Relaxed structures: ZnGa8Al2

One point defect at a time was put into ZnGa8Al2: Al vacancy; Ga vacancy (site 2 of 3). The perfect cell has 33 atoms. Its lattice was held, and the atoms relaxed.

ZnGa8Al2 (P4/mmm), relaxed in r2SCAN:
{"group": "P4/mmm", "cell": {"a": 4.051, "c": 11.694}, "sites": [["Al", "2g", 0, 0, 0.3274], ["Ga", "2e", 0, 0.5, 0.5], ["Ga", "2h", 0.5, 0.5, 0.3172], ["Ga", "4i", 0, 0.5, 0.1467], ["Zn", "1a", 0, 0, 0]]}

ZnGa8Al2 (P4/mmm), relaxed in PBEsol:
{"group": "P4/mmm", "cell": {"a": 4.042, "c": 11.734}, "sites": [["Al", "2g", 0, 0, 0.3256], ["Ga", "2e", 0, 0.5, 0.5], ["Ga", "2h", 0.5, 0.5, 0.3174], ["Ga", "4i", 0, 0.5, 0.1443], ["Zn", "1a", 0, 0, 0]]}

A neutral Al vacancy in ZnGa8Al2 (P4/mmm), 33-atom cell, relaxed in r2SCAN:
{"group": "Cmm2", "cell": {"a": 5.729, "b": 17.188, "c": 11.694}, "sites": [["Al", "2a", 0, 0, 0.6684], ["Al", "4e", 0, 0.331, 0.3268], ["Al", "4e", 0, 0.3368, 0.6683], ["Ga", "2b", 0, 0.5, 0.3198], ["Ga", "2b", 0, 0.5, 0.68], ["Ga", "4c", 0.25, 0.25, 0.1447], ["Ga", "4c", 0.25, 0.25, 0.5006], ["Ga", "4c", 0.25, 0.25, 0.8578], ["Ga", "4e", 0, 0.1633, 0.3166], ["Ga", "4e", 0, 0.1684, 0.6842], ["Ga", "8f", 0.2434, 0.0816, 0.4917], ["Ga", "8f", 0.2476, 0.0818, 0.1546], ["Ga", "8f", 0.2488, 0.0829, 0.8526], ["Zn", "2a", 0, 0, 0.0035], ["Zn", "4e", 0, 0.3388, 0.0039]]}

A neutral Al vacancy in ZnGa8Al2 (P4/mmm), 33-atom cell, relaxed in PBEsol:
{"group": "Cmm2", "cell": {"a": 5.716, "b": 17.148, "c": 11.734}, "sites": [["Al", "2a", 0, 0, 0.6707], ["Al", "4e", 0, 0.33, 0.3249], ["Al", "4e", 0, 0.3361, 0.671], ["Ga", "2b", 0, 0.5, 0.3203], ["Ga", "2b", 0, 0.5, 0.6773], ["Ga", "4c", 0.25, 0.25, 0.1413], ["Ga", "4c", 0.25, 0.25, 0.5006], ["Ga", "4c", 0.25, 0.25, 0.8609], ["Ga", "4e", 0, 0.1627, 0.3167], ["Ga", "4e", 0, 0.1682, 0.6834], ["Ga", "8f", 0.2441, 0.0819, 0.4919], ["Ga", "8f", 0.2468, 0.0814, 0.1535], ["Ga", "8f", 0.2491, 0.0828, 0.8537], ["Zn", "2a", 0, 0, 0.0027], ["Zn", "4e", 0, 0.34, 0.0041]]}

A neutral Ga vacancy (site 2 of 3) in ZnGa8Al2 (P4/mmm), 33-atom cell, relaxed in r2SCAN:
{"group": "Cmm2", "cell": {"a": 5.729, "b": 17.188, "c": 11.694}, "sites": [["Al", "2a", 0, 0, 0.3275], ["Al", "2a", 0, 0, 0.6695], ["Al", "4e", 0, 0.335, 0.326], ["Al", "4e", 0, 0.3352, 0.6722], ["Ga", "2b", 0, 0.5, 0.6856], ["Ga", "4c", 0.25, 0.25, 0.1409], ["Ga", "4c", 0.25, 0.25, 0.5002], ["Ga", "4c", 0.25, 0.25, 0.85], ["Ga", "4e", 0, 0.1643, 0.6769], ["Ga", "4e", 0, 0.1693, 0.3147], ["Ga", "8f", 0.2387, 0.4198, 0.1584], ["Ga", "8f", 0.2414, 0.4194, 0.4918], ["Ga", "8f", 0.2455, 0.0827, 0.8559], ["Zn", "2a", 0, 0, 0.008], ["Zn", "4e", 0, 0.3364, 0.0005]]}

A neutral Ga vacancy (site 2 of 3) in ZnGa8Al2 (P4/mmm), 33-atom cell, relaxed in PBEsol:
{"group": "Cmm2", "cell": {"a": 5.716, "b": 17.148, "c": 11.734}, "sites": [["Al", "2a", 0, 0, 0.3266], ["Al", "2a", 0, 0, 0.6698], ["Al", "4e", 0, 0.335, 0.6743], ["Al", "4e", 0, 0.3361, 0.3246], ["Ga", "2b", 0, 0.5, 0.6831], ["Ga", "4c", 0.25, 0.25, 0.137], ["Ga", "4c", 0.25, 0.25, 0.5009], ["Ga", "4c", 0.25, 0.25, 0.8548], ["Ga", "4e", 0, 0.1649, 0.6782], ["Ga", "4e", 0, 0.1713, 0.3149], ["Ga", "8f", 0.2415, 0.4195, 0.1565], ["Ga", "8f", 0.2428, 0.4189, 0.4918], ["Ga", "8f", 0.246, 0.0823, 0.8566], ["Zn", "2a", 0, 0, 0.0073], ["Zn", "4e", 0, 0.3382, 0.0009]]}
